Relaxed structures: CoPt5

Films of CoPt5 with (010) faces were cut to different thicknesses. Each has the bulk's composition, and bare surfaces. The in-plane lattice was held at the bulk's, and all atoms relaxed.

The (010) surface of CoPt5 (Cmmm), 5.8 Å film, spin-polarized, relaxed in r2SCAN:
6
Lattice="3.9054 0 0 0 3.8772 0 0 0 16.8083" pbc="T T F"
Pt 0 0 6.565
Pt 1.953 1.939 6.56
Pt 1.953 0 8.404
Co 0 1.939 8.404
Pt 0 0 10.244
Pt 1.953 1.939 10.249

The (010) surface of CoPt5 (Cmmm), 5.8 Å film, spin-polarized, relaxed in PBEsol:
6
Lattice="3.8683 0 0 0 3.8523 0 0 0 16.8083" pbc="T T F"
Pt 0 0 6.578
Pt 1.934 1.926 6.576
Pt 1.934 0 8.404
Co 0 1.926 8.404
Pt 0 0 10.23
Pt 1.934 1.926 10.233

The (010) surface of CoPt5 (Cmmm), 17.4 Å film, spin-polarized, relaxed in r2SCAN:
18
Lattice="3.9054 0 0 0 3.8772 0 0 0 28.4088" pbc="T T F"
Pt 0 0 6.505
Pt 1.953 1.939 6.484
Co 0 1.939 8.296
Pt 1.953 0 8.352
Pt 0 0 10.219
Pt 1.953 1.939 10.27
Pt 1.953 0 12.254
Pt 0 1.939 12.344
Co 0 0 14.204
Pt 1.953 1.939 14.204
Pt 0 1.939 16.065
Pt 1.953 0 16.155
Pt 1.953 1.939 18.139
Pt 0 0 18.189
Pt 1.953 0 20.057
Co 0 1.939 20.112
Pt 0 0 21.903
Pt 1.953 1.939 21.925

The (010) surface of CoPt5 (Cmmm), 17.4 Å film, spin-polarized, relaxed in PBEsol:
18
Lattice="3.8683 0 0 0 3.8523 0 0 0 28.4088" pbc="T T F"
Pt 0 0 6.573
Pt 1.934 1.926 6.559
Pt 1.934 0 8.396
Co 0 1.926 8.375
Pt 0 0 10.265
Pt 1.934 1.926 10.296
Pt 1.934 0 12.292
Pt 0 1.926 12.344
Co 0 0 14.204
Pt 1.934 1.926 14.204
Pt 1.934 0 16.117
Pt 0 1.926 16.064
Pt 0 0 18.144
Pt 1.934 1.926 18.113
Pt 1.934 0 20.012
Co 0 1.926 20.034
Pt 0 0 21.836
Pt 1.934 1.926 21.849
